Sc2HfIn3 (P4/mmm)

The starting structure is a calculated one from the Alexandria database (agm003438931).

Method
The DFT code relaxed the cell in r2SCAN, with the DFT code's soft PAW datasets, plane waves to 500 eV, Gaussian smearing of 0.1 eV. A copy was also relaxed with the hybrid HSE06.

Computing times, on virtual CPUs of a shared Intel Xeon server
Method | k-points | One run
r2SCAN | 12×12×3 | 2 min on 1 CPU
r2SCAN+SOC | 12×12×3 | 3.2 min on 2 CPUs
HSE06 | 10×10×3 | 98 s on 6 CPUs
One run is the wall time to compute the 6-atom cell from scratch, at fixed geometry with those k-points, plus any analysis of its bands, orbitals and charges, which differs between methods.

The plasma energy is the unscreened one, from the bands' slopes on the Fermi surface, which was sampled on a fine grid of its own, and not on the k-mesh. It is not the plasmon's energy, which is shifted by transitions between bands. Among metals that have been measured, Drude fits to optical data mostly come within 10% of such values for simple and noble metals. They are up to about 40% lower for transition metals and their compounds, and lower still for strongly correlated ones. The mean over directions is a root mean square. Spin-orbit coupling can matter with Hf: in tests on metals with 5d elements, it lowered the plasma energy by 5% typically and 17% at most. The resistivity is only the part that phonons cause in a perfect, ordered crystal, by the Boltzmann equation with harmonic phonons and no thermal expansion. In tests, half of 74 compounds measured 1.1 to 2 times r2SCAN's value, or 1.2 to 2.1 times PBEsol's, in part from their defects. A quarter measured more, carbides often several times as much, and a few about a third less than was computed. Spin-orbit coupling is left out, and can matter with Hf: in tests with Ta, W, Re, Ir and Pt, leaving it out put the resistivity 4 to 36% low. The mean over directions is the inverse of the mean conductivity, and is near a polycrystal's value. HSE06 tends to make a metal's bands too wide and its moments too large, so a GGA is often nearer to measurement.

Structure
The crystal is tetragonal (P4/mmm). Its primitive cell in POSCAR format:
Sc2HfIn3
1.0
3.1775 0 0
0 3.1775 0
0 0 12.9893
Sc In Hf
2 3 1
Direct
0 0 0.3331
0 0 0.6669
0.5 0.5 0.5
0.5 0.5 0.1662
0.5 0.5 0.8338
0 0 0

Properties
Method | Formation energy (eV/atom) | Volume per atom (Å³) | Resistivity from phonons at 300 K (mean over directions), in μΩ cm | Drude plasma energy (mean over directions), in eV
r2SCAN | −0.443 | 21.86 | 24.0 | 3.81
HSE06 | −0.410 | 21.93 | n/a | n/a

It has no band gap in r2SCAN, and the states at the Fermi level are mainly Sc d. It has none in HSE06 either.

Stability
At 0 K, r2SCAN finds no imaginary vibration in a supercell of 192 atoms.